Relaxed structures: Na2CoNiO4

Shear strain was applied to Na2CoNiO4 between [100] and [010]. The strain is the decrease of the right angle between them, in hundredths of a radian. Indices refer to the conventional cell of the ordered crystal (C2/m). On the hexagonal axes of the simpler crystal in which Co and Ni aren't told apart, [010] is of the type <11-20>. Only the atoms relaxed in the strained cells.

Na2CoNiO4 (C2/m), +1.8% shear strain between [100] and [010], spin-polarized, relaxed in PBEsol (VASP):
{"group": "P-1", "cell": {"a": 2.89, "b": 5.116, "c": 5.383, "alpha": 98.72, "beta": 104.54, "gamma": 90.16}, "sites": [["Co", "1c", 0, 0.5, 0], ["Na", "2i", 0.2429, 0.2486, 0.4926], ["Ni", "1d", 0.5, 0, 0], ["O", "2i", 0.092, 0.8546, 0.1843], ["O", "2i", 0.409, 0.6176, 0.806]]}

Na2CoNiO4 (C2/m), +3.6% shear strain between [100] and [010], spin-polarized, relaxed in PBEsol (VASP):
{"group": "P-1", "cell": {"a": 2.891, "b": 5.116, "c": 5.358, "alpha": 98.72, "beta": 103.58, "gamma": 90.32}, "sites": [["Co", "1c", 0, 0.5, 0], ["Na", "2i", 0.2398, 0.2487, 0.4927], ["Ni", "1d", 0.5, 0, 0], ["O", "2i", 0.0919, 0.8547, 0.1845], ["O", "2i", 0.4151, 0.6179, 0.8062]]}

Na2CoNiO4 (C2/m), +5.4% shear strain between [100] and [010], spin-polarized, relaxed in PBEsol (VASP):
{"group": "P-1", "cell": {"a": 2.891, "b": 5.116, "c": 5.334, "alpha": 98.71, "beta": 102.61, "gamma": 90.49}, "sites": [["Co", "1c", 0, 0.5, 0], ["Na", "2i", 0.237, 0.2488, 0.493], ["Ni", "1d", 0.5, 0, 0], ["O", "2i", 0.0915, 0.8548, 0.1847], ["O", "2i", 0.4213, 0.6183, 0.8067]]}
